Crystal record: Mg3Pd4Cd2 (P-3m1)

Mg3Pd4Cd2 was built from Mg3Pd4In2 (P-3m1) by replacing In by Cd.

Our DFT code relaxed the cell in r2SCAN, with our DFT code's soft PAW datasets, plane waves to 500 eV, Gaussian smearing of 0.1 eV. A copy was also relaxed with the hybrid HSE06 (our DFT code), PBEsol (our DFT code) and the machine-learned potential MACE-MPA-0.

Computing times, on virtual CPUs of a shared Intel Xeon server
Method | k-points | One run
r2SCAN (our DFT code) | 8×8×4 | 90 s on 1 CPU
PBEsol (our DFT code) | 8×8×4 | 68 s on 1 CPU
LAK (VASP) | 8×8×4 | not given
MVS (VASP) | 8×8×4 | not given
HSE06 (our DFT code) | 8×8×4 | 71 s on 8 CPUs
HSEsol (our DFT code) | 8×8×4 | 62 s on 8 CPUs
MACE-MPA-0 | n/a | under 1 s on 1 CPU
One run is the wall time to compute the 9-atom cell from scratch, at fixed geometry with those k-points, plus any analysis of its bands, orbitals and charges, which differs between methods.

HSE06 tends to make a metal's bands too wide and its moments too large, so a GGA is often nearer to measurement. The density of states is a broadened average over interpolated bands, and can be 20% or more from the value at the Fermi level itself.

Property | r2SCAN | HSE06 | PBEsol | MACE-MPA-0
Formation energy (eV/atom) | −0.543 | −0.668 | −0.526 | −0.538
Volume per atom (Å³) | 16.75 | 16.96 | 16.45 | 17.44
Bulk modulus (GPa) | n/a | n/a | n/a | 80
Density of states at E_F (states/eV per atom) | 0.33 | 0.29 | 0.34 | n/a
Highest phonon at Γ (cm⁻¹) | n/a | n/a | 284 | 253

It has no band gap in r2SCAN. It has none in HSE06 or HSEsol either.

At 0 K, r2SCAN finds almost no stiffness against one strain.

data_Mg3Pd4Cd2
_symmetry_space_group_name_H-M 'P-3m1'
_symmetry_Int_Tables_number 164
_cell_length_a 4.527
_cell_length_b 4.527
_cell_length_c 8.492
_cell_angle_alpha 90
_cell_angle_beta 90
_cell_angle_gamma 120
loop_
_atom_site_label
_atom_site_fract_x
_atom_site_fract_y
_atom_site_fract_z
Mg1 0 0 0
Mg2 0.3333 0.6667 0.4209
Pd1 0 0 0.3333
Pd2 0.3333 0.6667 0.1046
Cd1 0.6667 0.3333 0.2198